Relaxed structures: MnPt3

In MnPt3, every Mn atom was replaced by Zn or Hf. Each began in the structure of MnPt3, and the atoms and the lattice relaxed within its symmetry.

HfPt3 (Pm-3m), relaxed in r2SCAN+rVV10 (our DFT code):
{"group": "Pm-3m", "cell": {"a": 3.993}, "sites": [["Hf", "1a", 0, 0, 0], ["Pt", "3c", 0, 0.5, 0.5]]}

ZnPt3 (Pm-3m), held on the lattice of MnPt3, relaxed in r2SCAN (our DFT code):
{"group": "Pm-3m", "cell": {"a": 3.909}, "sites": [["Pt", "3c", 0, 0.5, 0.5], ["Zn", "1a", 0, 0, 0]]}

ZnPt3 (Pm-3m), held on the lattice of MnPt3, relaxed in r2SCAN+rVV10 (our DFT code):
{"group": "Pm-3m", "cell": {"a": 3.895}, "sites": [["Pt", "3c", 0, 0.5, 0.5], ["Zn", "1a", 0, 0, 0]]}

ZnPt3 (Pm-3m), held on the lattice of MnPt3, relaxed in HSE06 (VASP):
{"group": "Pm-3m", "cell": {"a": 3.919}, "sites": [["Pt", "3c", 0, 0.5, 0.5], ["Zn", "1a", 0, 0, 0]]}
